Hexagonal Cs4Na2SbP from first principles

This crystal was derived from Cs4K2SbBi (P-6m2) by replacing Bi by P, then replacing K by Na.

How was it computed?
VASP relaxed the cell in PBEsol, with PBE PAW potentials (Na_pv, P, Sb, Cs_sv), a 450 eV cutoff, Gaussian smearing of 0.02 eV. A copy was also relaxed with the hybrid HSE06 (VASP).

Computing times, on virtual CPUs of a shared Intel Xeon server
Method | k-points | One run
PBEsol (VASP) | 5×5×3 | 84 s on 1 CPU
r2SCAN (VASP) | 5×5×3 | 3.9 min on 1 CPU
r2SCAN0 (VASP) | 3×3×2 | 5.9 min on 16 CPUs
HSE06 (VASP) | 3×3×2 | 3.4 min on 16 CPUs
One run is the wall time to compute the 8-atom cell from scratch, at fixed geometry with those k-points, plus any analysis of its bands, orbitals and charges, which differs between methods. Semilocal runs correct the energies, forces and stresses of r2SCAN0 (VASP) and HSE06 (VASP) for a coarse k-mesh, and a single run's time leaves them out.

Spin-orbit coupling is left out of the properties listed below, though the crystal holds Sb. The formation energy's elemental references include orthorhombic P. The HSE06 k-mesh is coarse, which can put its gap about 0.1 eV off.

Where are the atoms?
data_Cs4Na2SbP
_symmetry_space_group_name_H-M 'P-6m2'
_symmetry_Int_Tables_number 187
_cell_length_a 5.525
_cell_length_b 5.525
_cell_length_c 12.122
_cell_angle_alpha 90
_cell_angle_beta 90
_cell_angle_gamma 120
loop_
_atom_site_label
_atom_site_fract_x
_atom_site_fract_y
_atom_site_fract_z
Na1 0.3333 0.6667 0
Na2 0.3333 0.6667 0.5
Sb1 0 0 0.5
Cs1 0.6667 0.3333 0.3305
Cs2 0 0 0.1534
P1 0.6667 0.3333 0

What does the calculation predict?
Property | Method and value
Band gap (eV) | PBEsol gives 0.46, HSE06 gives 0.93
Formation energy (eV/atom) | PBEsol gives −0.327, HSE06 gives −0.334
Volume per atom (Å³) | PBEsol gives 40.06, HSE06 gives 42.82
Bulk modulus (GPa) | PBEsol gives 13

In PBEsol the gap is indirect; the valence edge is mainly P p; the conduction edge is mainly Cs s, Na s and P s. r2SCAN0 typically makes a semiconductor's gap 0.7 eV too wide. The hybrid r2SCAN0 in the program VASP disagrees on the band gap, giving 1.76 eV. Local-orbital PBEsol in the program SIESTA disagrees on the formation energy, giving −0.460 eV/atom.

What is known of its stability?
At 0 K, PBEsol finds no imaginary vibration at the zone centre, though N12 in the program VASP finds it unstable against strain.